Relaxed structures: Cd4Zn2Se3Te3

A uniaxial stress strained Cd4Zn2Se3Te3 along [010]. Positive strain is tensile. Indices refer to the conventional cell of the ordered crystal (Cm). The atoms and the rest of the lattice relaxed, so that the only stress is the imposed one.

Cd4Zn2Se3Te3 (Cm), -1.2% uniaxial strain along [010], relaxed in PBE (VASP):
{"group": "Cm", "cell": {"a": 16.438, "b": 4.361, "c": 10.629, "beta": 105.62}, "sites": [["Cd", "2a", 0.2225, 0.5, 0.9344], ["Cd", "2a", 0.2689, 0.5, 0.5471], ["Cd", "2a", 0.3823, 0, 0.2748], ["Cd", "2a", 0.4441, 0, 0.8975], ["Se", "2a", 0.1466, 0.5, 0.6749], ["Se", "2a", 0.2566, 0, 0.3947], ["Se", "2a", 0.3183, 0, 0.0125], ["Te", "2a", 0.1027, 0.5, 0.0851], ["Te", "2a", 0.4336, 0.5, 0.725], ["Te", "2a", 0.4949, 0.5, 0.3563], ["Zn", "2a", 0.0626, 0, 0.6151], ["Zn", "2a", 0.1168, 0, 0.2326]]}

Cd4Zn2Se3Te3 (Cm), -2.4% uniaxial strain along [010], relaxed in PBE (VASP):
{"group": "Cm", "cell": {"a": 16.487, "b": 4.308, "c": 10.667, "beta": 105.48}, "sites": [["Cd", "2a", 0.2223, 0.5, 0.9349], ["Cd", "2a", 0.2688, 0.5, 0.5472], ["Cd", "2a", 0.3822, 0, 0.2752], ["Cd", "2a", 0.4438, 0, 0.8974], ["Se", "2a", 0.1476, 0.5, 0.6763], ["Se", "2a", 0.256, 0, 0.3927], ["Se", "2a", 0.3193, 0, 0.014], ["Te", "2a", 0.1019, 0.5, 0.0833], ["Te", "2a", 0.433, 0.5, 0.723], ["Te", "2a", 0.4959, 0.5, 0.3578], ["Zn", "2a", 0.0628, 0, 0.6156], ["Zn", "2a", 0.1163, 0, 0.2325]]}

Cd4Zn2Se3Te3 (Cm), -3.6% uniaxial strain along [010], relaxed in PBE (VASP):
{"group": "Cm", "cell": {"a": 16.535, "b": 4.255, "c": 10.704, "beta": 105.33}, "sites": [["Cd", "2a", 0.2221, 0.5, 0.9353], ["Cd", "2a", 0.2688, 0.5, 0.5474], ["Cd", "2a", 0.3821, 0, 0.2756], ["Cd", "2a", 0.4435, 0, 0.8975], ["Se", "2a", 0.1485, 0.5, 0.6776], ["Se", "2a", 0.2554, 0, 0.3909], ["Se", "2a", 0.3203, 0, 0.0154], ["Te", "2a", 0.1011, 0.5, 0.0815], ["Te", "2a", 0.4325, 0.5, 0.7212], ["Te", "2a", 0.4969, 0.5, 0.3592], ["Zn", "2a", 0.0629, 0, 0.6159], ["Zn", "2a", 0.1159, 0, 0.2325]]}

Cd4Zn2Se3Te3 (Cm), -3.6% uniaxial strain along [010], other dimensions held, relaxed in PBE (VASP):
{"group": "Cm", "cell": {"a": 16.388, "b": 4.255, "c": 10.59, "beta": 105.78}, "sites": [["Cd", "2a", 0.2219, 0.5, 0.9347], ["Cd", "2a", 0.2688, 0.5, 0.548], ["Cd", "2a", 0.3817, 0, 0.2757], ["Cd", "2a", 0.4435, 0, 0.8977], ["Se", "2a", 0.1478, 0.5, 0.6762], ["Se", "2a", 0.256, 0, 0.3926], ["Se", "2a", 0.3197, 0, 0.0142], ["Te", "2a", 0.102, 0.5, 0.0828], ["Te", "2a", 0.4334, 0.5, 0.7222], ["Te", "2a", 0.4963, 0.5, 0.3578], ["Zn", "2a", 0.063, 0, 0.6156], ["Zn", "2a", 0.116, 0, 0.2326]]}
